Crystal record: Ta4Fe2B (Fd-3m)

The starting structure is that of Ta4Ni2C (Fd-3m), with Ni replaced by Fe, and C replaced by B.

Method
VASP relaxed the atoms and the lattice in PBE, with PBE PAW potentials (B, Fe_pv, Ta_pv), a 520 eV cutoff, Gaussian smearing of 0.1 eV and 4×4×4 k-points along the computed cell's own vectors. The spins are collinear and spin–orbit coupling is left out, so no moment has an orbital part. An atom's moment is the part within a sphere round it, so the atoms' moments needn't add up to the cell's. In a test, such moments on V to Ni lay typically 0.2 to 0.4 μB from measured ordered moments. In a test, a search of spin orders like the one below ended with antiparallel spins for three in four known antiferromagnets, and with parallel ones for seven in eight ferromagnets.

Computing times, on virtual CPUs of a shared Intel Xeon server
Method | k-points | Work | Runs | Total CPU time
PBE (VASP) | 4×4×4 | 1 cell of 28 atoms, relaxed | 7 | 8.1 h
A total includes any relaxation, mostly from another method's geometry, and further runs for band edges, spin states, other properties or references, whose cells and meshes can differ.

The PBE formation energy is against the pure elements, each relaxed by the same method, and has no fitted corrections. In a test on known compounds, such values lay typically 0.05 eV per atom from measured enthalpies, and over 0.18 in one case of ten. It doesn't show whether the crystal is stable against other compounds.

Results
Property | Method and value
Net spin moment of the 28-atom cell | PBE gives 0.00 μB
Formation energy | PBE gives −0.259 eV/atom
Volume | PBE gives 14.61 Å³ per atom

In PBE the state given has antiparallel spins that cancel, and no gap or one of under 0.1 eV. Its spins started with sizes of 3 μB on Fe. The crystal was first relaxed from a start with parallel spins, and two other patterns of signs were then tried at that geometry. The lower lay 37 meV per atom of Fe below the first state, so it was relaxed in its turn and is the one given. The first had no atom with a moment of 0.1 μB or more, with a net moment of 0.00 μB for this cell. An order that wasn't tried may lie lower. The relaxation kept the symmetry of the atoms and their starting spins. Any distortions of under 0.02 Å were then averaged out.

Structure
The crystal is cubic (Fd-3m). Its 28-atom cell in POSCAR format:
Ta4Fe2B
1.0
0 5.8922 5.8922
5.8922 0 5.8922
5.8922 5.8922 0
B Fe Ta
4 8 16
Direct
0.125 0.125 0.125
0.125 0.125 0.625
0.625 0.125 0.125
0.125 0.625 0.125
0.8339 0.8339 0.8339
0.8339 0.8339 0.4982
0.4982 0.8339 0.8339
0.8339 0.4982 0.8339
0.4161 0.4161 0.4161
0.4161 0.4161 0.7518
0.4161 0.7518 0.4161
0.7518 0.4161 0.4161
0.625 0.625 0.625
0.625 0.625 0.125
0.125 0.625 0.625
0.625 0.125 0.625
0.4423 0.0577 0.0577
0.0577 0.4423 0.4423
0.0577 0.4423 0.0577
0.0577 0.0577 0.4423
0.4423 0.0577 0.4423
0.4423 0.4423 0.0577
0.1923 0.8077 0.1923
0.8077 0.1923 0.8077
0.8077 0.1923 0.1923
0.1923 0.1923 0.8077
0.1923 0.8077 0.8077
0.8077 0.8077 0.1923

Spin moments in μB, in the same order of atoms:
PBE: 0.00 0.00 0.00 0.00 1.31 1.31 1.31 1.31 −1.31 −1.31 −1.31 −1.31 0.00 0.00 0.00 0.00 0.04 0.04 0.04 0.04 0.04 0.04 −0.04 −0.04 −0.04 −0.04 −0.04 −0.04